Relaxed structures: WB3

One point defect at a time was put into WB3: B vacancy; W vacancy (site 1 of 2); W vacancy (site 2 of 2). The perfect cell has 48 atoms. Its lattice was held, and the atoms relaxed.

A neutral B vacancy in WB3 (P63/mmc), 48-atom cell, relaxed in r2SCAN:
47
Lattice="-2.5907 -4.4872 6.2968 5.1814 0 6.2968 -2.5907 4.4872 6.2968" pbc="T T T"
W -0.02 -0.028 1.555
B -0.866 -1.504 3.143
B 1.744 0.003 3.099
B -0.861 1.504 3.147
W 0.006 -0.004 4.706
B -1.763 -2.94 6.19
B -0.85 -1.522 6.304
B 0.877 -1.504 6.281
B -1.723 0 6.296
B 1.726 0 6.292
B 3.438 0.002 6.297
B -0.846 1.524 6.29
B 0.878 1.501 6.305
B -1.757 2.944 6.407
W -2.577 -1.508 7.859
W 2.581 -1.497 7.855
W 0.008 0 7.876
W 0.029 2.963 7.893
B -1.713 -2.994 9.428
B 1.728 -2.987 9.447
B -0.866 -1.501 9.444
B 0.874 -1.501 9.449
B 3.458 0.003 9.428
B 0.88 1.507 9.437
B -1.716 2.97 9.44
B 1.745 2.987 9.446
B -3.438 -0.003 9.486
B -1.73 -0.001 9.456
B 1.744 0 9.455
B -0.858 1.499 9.452
W -0.009 -2.985 11.02
W -0.001 0.007 11.015
W -2.571 1.515 11.006
W 2.611 1.511 11.041
B 1.692 -2.991 12.611
B -0.901 -1.479 12.585
B 0.86 -1.492 12.594
B -1.761 -0.001 12.593
B 1.733 0.001 12.597
B -0.904 1.476 12.606
B 0.862 1.493 12.596
B 1.693 2.995 12.571
W -0.004 -0.003 14.182
B -1.724 -0.004 15.748
B 0.872 1.51 15.748
B 0.882 -1.495 15.76
W -0.016 0.029 17.339

A neutral B vacancy in WB3 (P63/mmc), 48-atom cell, relaxed in PBEsol:
47
Lattice="-2.5904 -4.4867 6.2508 5.1807 0 6.2508 -2.5904 4.4867 6.2508" pbc="T T T"
W -0.016 -0.024 1.543
B -0.866 -1.504 3.12
B 1.745 0.003 3.078
B -0.861 1.504 3.123
W 0.005 -0.004 4.672
B -1.755 -2.948 6.155
B 0.878 -1.504 6.235
B -1.724 0 6.25
B 1.728 -0.001 6.246
B -0.847 1.524 6.244
B -0.85 -1.522 6.258
B 3.439 0.002 6.251
B 0.878 1.501 6.258
B -1.749 2.952 6.35
W -2.578 -1.506 7.802
W 2.581 -1.497 7.798
W 0.008 0.001 7.817
W 0.028 2.964 7.837
B -1.713 -2.992 9.36
B 1.727 -2.986 9.379
B -0.867 -1.5 9.375
B 0.873 -1.501 9.38
B -3.438 -0.003 9.413
B -1.73 0 9.385
B 1.743 0 9.386
B 3.457 0.002 9.359
B -0.858 1.5 9.383
B 0.88 1.507 9.37
B -1.716 2.97 9.368
B 1.744 2.985 9.379
W -0.008 -2.985 10.941
W -0.003 0.007 10.937
W -2.572 1.514 10.924
W 2.61 1.509 10.959
B 1.695 -2.991 12.518
B -0.902 -1.479 12.492
B 0.859 -1.493 12.502
B -1.773 -0.001 12.502
B 1.733 0.001 12.504
B -0.905 1.476 12.515
B 0.861 1.494 12.504
B 1.696 2.993 12.48
W -0.006 -0.002 14.076
B 0.882 -1.496 15.643
B -1.724 -0.004 15.636
B 0.871 1.51 15.635
W -0.012 0.025 17.212

A neutral W vacancy (site 1 of 2) in WB3 (P63/mmc), 48-atom cell, relaxed in r2SCAN:
{"group": "R32", "cell": {"a": 8.974, "c": 18.89}, "sites": [["B", "18f", 0.1084, 0.5536, 0.2499], ["B", "18f", 0.1095, 0.5556, 0.0837], ["B", "18f", 0.1097, 0.553, 0.4176], ["B", "18f", 0.11, 0.8886, 0.0803], ["B", "18f", 0.1101, 0.222, 0.9199], ["B", "18f", 0.1102, 0.8878, 0.2488], ["W", "3b", 0, 0, 0.5], ["W", "6c", 0, 0, 0.1632], ["W", "6c", 0, 0, 0.3333], ["W", "9d", 0, 0.3396, 0], ["W", "9e", 0, 0.6658, 0.5]]}

A neutral W vacancy (site 1 of 2) in WB3 (P63/mmc), 48-atom cell, relaxed in PBEsol:
{"group": "R32", "cell": {"a": 8.973, "c": 18.752}, "sites": [["B", "18f", 0.1085, 0.5535, 0.2499], ["B", "18f", 0.1094, 0.5557, 0.0838], ["B", "18f", 0.1097, 0.2233, 0.7509], ["B", "18f", 0.1098, 0.8877, 0.2486], ["B", "18f", 0.11, 0.2224, 0.9205], ["B", "18f", 0.1102, 0.8885, 0.0797], ["W", "3b", 0, 0, 0.5], ["W", "6c", 0, 0, 0.1624], ["W", "6c", 0, 0, 0.3334], ["W", "9d", 0, 0.3405, 0], ["W", "9e", 0, 0.6654, 0.5]]}

A neutral W vacancy (site 2 of 2) in WB3 (P63/mmc), 48-atom cell, relaxed in r2SCAN:
{"group": "R32", "cell": {"a": 8.974, "c": 18.89}, "sites": [["B", "18f", 0.1073, 0.8888, 0.4168], ["B", "18f", 0.1087, 0.8901, 0.5829], ["B", "18f", 0.1089, 0.2218, 0.7497], ["B", "18f", 0.1093, 0.5535, 0.7509], ["B", "18f", 0.1094, 0.222, 0.9165], ["B", "18f", 0.1097, 0.5547, 0.9165], ["W", "6c", 0, 0, 0.167], ["W", "9d", 0, 0.3334, 0], ["W", "9d", 0, 0.6676, 0], ["W", "9e", 0, 0.6635, 0.5]]}

A neutral W vacancy (site 2 of 2) in WB3 (P63/mmc), 48-atom cell, relaxed in PBEsol:
{"group": "R32", "cell": {"a": 8.973, "c": 18.752}, "sites": [["B", "18f", 0.1076, 0.889, 0.4169], ["B", "18f", 0.1088, 0.2218, 0.7496], ["B", "18f", 0.1091, 0.8903, 0.5827], ["B", "18f", 0.1094, 0.222, 0.9166], ["B", "18f", 0.1095, 0.5536, 0.7508], ["B", "18f", 0.1098, 0.5547, 0.9164], ["W", "6c", 0, 0, 0.167], ["W", "9d", 0, 0.3336, 0], ["W", "9d", 0, 0.6673, 0], ["W", "9e", 0, 0.6636, 0.5]]}
